MgCd3MnO6 (R-3c)

The starting structure is that of Ca3MnNiO6 (R-3c), with Ca replaced by Cd, and Ni replaced by Mg.

VASP relaxed the atoms and the lattice in PBE+U, with PBE PAW potentials (O, Mg, Mn_pv, Cd), a 520 eV cutoff, Gaussian smearing of 0.05 eV, U = 3.9 eV on Mn d and 4×4×4 k-points along the computed cell's own vectors. r2SCAN was run once at that geometry, with no U, from the same starting spins. The spins are collinear and spin–orbit coupling is left out, so no moment has an orbital part. An atom's moment is the part within a sphere round it, so the atoms' moments needn't add up to the cell's. In a test, such moments on V to Ni lay typically 0.2 to 0.4 μB from measured ordered moments. In a test, a search of spin orders like the one below ended with antiparallel spins for three in four known antiferromagnets, and with parallel ones for seven in eight ferromagnets.

Computing times, on virtual CPUs of a shared server
Method | k-points | Work | Runs | Total CPU time
PBE+U (VASP) | 4×4×4 | 1 cell of 22 atoms, relaxed | 5 | 92 min
r2SCAN (VASP) | 4×4×4 | 1 cell of 22 atoms, fixed geometry | 1 | 52 min
A total includes any relaxation, mostly from another method's geometry, and further runs for band edges, spin states, other properties or references, whose cells and meshes can differ.

The PBE+U formation energy is against the pure elements, each relaxed by the same method but with no U on Mn. It includes the fitted corrections of Wang et al. (2021) that the Materials Project uses: −0.687 eV for each O and −1.668 eV for each Mn. In a test on known compounds, such values lay typically 0.05 eV per atom from measured enthalpies, and over 0.18 in one case of ten. It doesn't show whether the crystal is stable against other compounds.

The crystal is trigonal (R-3c). Its 22-atom cell in extended XYZ format, in Å:
22
Lattice="4.8075 2.7756 3.5346 -4.8075 2.7756 3.5346 0 -5.5512 3.5346" pbc="T T T"
O -1.242 -0.891 4.117
O 1.242 0.891 6.487
O 0.151 -1.521 6.487
O -1.393 0.63 6.487
O 0.151 1.521 9.419
O 1.242 -0.891 9.419
O 1.393 0.63 1.185
O -1.242 0.891 1.185
O -0.151 -1.521 1.185
O 1.393 -0.63 4.117
O -0.151 1.521 4.117
O -1.393 -0.63 9.419
Mg 0 0 7.953
Mg 0 0 2.651
Mn 0 0 5.302
Mn 0 0 0
Cd -1.655 2.776 6.186
Cd -3.231 -0.045 4.418
Cd 1.576 2.821 4.418
Cd 1.655 -2.776 4.418
Cd 3.231 0.045 6.186
Cd -1.576 -2.821 6.186

Spin moments in μB, in the same order of atoms:
PBE+U: −0.05 −0.05 −0.05 −0.05 0.05 0.05 0.05 0.05 0.05 −0.05 −0.05 0.05 0.00 0.00 3.12 −3.12 0.00 0.00 0.00 0.00 0.00 0.00
r2SCAN: −0.02 −0.02 −0.02 −0.02 0.02 0.02 0.02 0.02 0.02 −0.02 −0.02 0.02 0.00 0.00 2.91 −2.91 0.00 0.00 0.00 0.00 0.00 0.00

Net spin moment of the 22-atom cell: PBE+U gives 0.00 μB, r2SCAN gives 0.00 μB
Formation energy: PBE+U gives −1.741 eV/atom
Volume: PBE+U gives 12.86 Å³ per atom

In PBE+U the state given has antiparallel spins that cancel, and a gap at the computed k-points. Its spins started with sizes of 5 μB on Mn. The crystal was first relaxed from a start with parallel spins, and one other pattern of signs was then tried at that geometry. That lay 3 meV per atom of Mn below the first state, so it was relaxed in its turn and is the one given. The first had parallel spins, with a net moment of 6.00 μB for this cell. So small a difference leaves the true order open. The relaxation kept the symmetry of the atoms and their starting spins. Any distortions of under 0.02 Å were then averaged out.